Relaxed structures: TaNbCN

In TaNbCN, every Nb atom was replaced by V, Hf or W. Each began in the structure of TaNbCN, and the atoms and the lattice relaxed within its symmetry.

TaNbCN (Pmm2), relaxed in PBE (VASP):
{"group": "Pmm2", "cell": {"a": 2.875, "b": 3.01, "c": 10.394}, "sites": [["C", "1b", 0, 0.5, 0.1667], ["C", "1b", 0, 0.5, 0.6692], ["N", "1a", 0, 0, 0.415], ["N", "1a", 0, 0, 0.9156], ["Nb", "1c", 0.5, 0, 0.584], ["Nb", "1d", 0.5, 0.5, 0.3326], ["Ta", "1c", 0.5, 0, 0.0849], ["Ta", "1d", 0.5, 0.5, 0.8321]]}

TaNbCN (Pmm2), relaxed in rVV10 (our DFT code):
{"group": "Pmm2", "cell": {"a": 2.898, "b": 3.03, "c": 10.469}, "sites": [["C", "1b", 0, 0.5, 0.166], ["C", "1b", 0, 0.5, 0.6698], ["N", "1a", 0, 0, 0.4151], ["N", "1a", 0, 0, 0.9156], ["Nb", "1c", 0.5, 0, 0.5844], ["Nb", "1d", 0.5, 0.5, 0.3322], ["Ta", "1c", 0.5, 0, 0.0849], ["Ta", "1d", 0.5, 0.5, 0.832]]}

TaVCN (Pmm2), spin-polarized, relaxed in PBE (VASP):
{"group": "Pmm2", "cell": {"a": 2.782, "b": 2.921, "c": 10.009}, "sites": [["C", "1b", 0, 0.5, 0.1814], ["C", "1b", 0, 0.5, 0.6534], ["N", "1a", 0, 0, 0.4168], ["N", "1a", 0, 0, 0.9153], ["Ta", "1c", 0.5, 0, 0.0922], ["Ta", "1d", 0.5, 0.5, 0.8231], ["V", "1c", 0.5, 0, 0.5759], ["V", "1d", 0.5, 0.5, 0.3419]]}

TaVCN (Pmm2), spin-polarized, relaxed in rVV10 (our DFT code):
{"group": "Pmm2", "cell": {"a": 2.801, "b": 2.939, "c": 10.066}, "sites": [["C", "1b", 0, 0.5, 0.1809], ["C", "1b", 0, 0.5, 0.6538], ["N", "1a", 0, 0, 0.4168], ["N", "1a", 0, 0, 0.9154], ["Ta", "1c", 0.5, 0, 0.0924], ["Ta", "1d", 0.5, 0.5, 0.8228], ["V", "1c", 0.5, 0, 0.5761], ["V", "1d", 0.5, 0.5, 0.3417]]}

TaHfCN (Pmm2), relaxed in PBE (VASP):
{"group": "Pmm2", "cell": {"a": 2.889, "b": 3.077, "c": 10.701}, "sites": [["C", "1b", 0, 0.5, 0.1585], ["C", "1b", 0, 0.5, 0.6772], ["Hf", "1c", 0.5, 0, 0.5899], ["Hf", "1d", 0.5, 0.5, 0.3288], ["N", "1a", 0, 0, 0.4152], ["N", "1a", 0, 0, 0.9169], ["Ta", "1c", 0.5, 0, 0.0789], ["Ta", "1d", 0.5, 0.5, 0.8346]]}

TaHfCN (Pmm2), relaxed in rVV10 (our DFT code):
{"group": "Pmm2", "cell": {"a": 2.912, "b": 3.098, "c": 10.772}, "sites": [["C", "1b", 0, 0.5, 0.1583], ["C", "1b", 0, 0.5, 0.6775], ["Hf", "1c", 0.5, 0, 0.5902], ["Hf", "1d", 0.5, 0.5, 0.3283], ["N", "1a", 0, 0, 0.4155], ["N", "1a", 0, 0, 0.9168], ["Ta", "1c", 0.5, 0, 0.0789], ["Ta", "1d", 0.5, 0.5, 0.8346]]}

TaWCN (Pmm2), relaxed in PBE (VASP):
{"group": "Pmm2", "cell": {"a": 2.868, "b": 2.951, "c": 10.207}, "sites": [["C", "1b", 0, 0.5, 0.1758], ["C", "1b", 0, 0.5, 0.6617], ["N", "1a", 0, 0, 0.4149], ["N", "1a", 0, 0, 0.9154], ["Ta", "1c", 0.5, 0, 0.0867], ["Ta", "1d", 0.5, 0.5, 0.8311], ["W", "1c", 0.5, 0, 0.5804], ["W", "1d", 0.5, 0.5, 0.334]]}

TaWCN (Pmm2), relaxed in rVV10 (our DFT code):
{"group": "Pmm2", "cell": {"a": 2.888, "b": 2.97, "c": 10.265}, "sites": [["C", "1b", 0, 0.5, 0.1756], ["C", "1b", 0, 0.5, 0.6619], ["N", "1a", 0, 0, 0.4149], ["N", "1a", 0, 0, 0.9154], ["Ta", "1c", 0.5, 0, 0.0867], ["Ta", "1d", 0.5, 0.5, 0.8311], ["W", "1c", 0.5, 0, 0.5807], ["W", "1d", 0.5, 0.5, 0.3337]]}

TaWCN (Pmm2), held on the lattice of TaNbCN, relaxed in PBE (VASP):
{"group": "Pmm2", "cell": {"a": 2.875, "b": 3.01, "c": 10.395}, "sites": [["C", "1b", 0, 0.5, 0.1763], ["C", "1b", 0, 0.5, 0.6615], ["N", "1a", 0, 0, 0.4149], ["N", "1a", 0, 0, 0.9151], ["Ta", "1c", 0.5, 0, 0.0871], ["Ta", "1d", 0.5, 0.5, 0.8309], ["W", "1c", 0.5, 0, 0.5804], ["W", "1d", 0.5, 0.5, 0.3338]]}

TaWCN (Pmm2), held on the lattice of TaNbCN, relaxed in rVV10 (our DFT code):
{"group": "Pmm2", "cell": {"a": 2.898, "b": 3.03, "c": 10.468}, "sites": [["C", "1b", 0, 0.5, 0.1762], ["C", "1b", 0, 0.5, 0.6617], ["N", "1a", 0, 0, 0.4149], ["N", "1a", 0, 0, 0.9151], ["Ta", "1c", 0.5, 0, 0.0871], ["Ta", "1d", 0.5, 0.5, 0.8309], ["W", "1c", 0.5, 0, 0.5807], ["W", "1d", 0.5, 0.5, 0.3334]]}
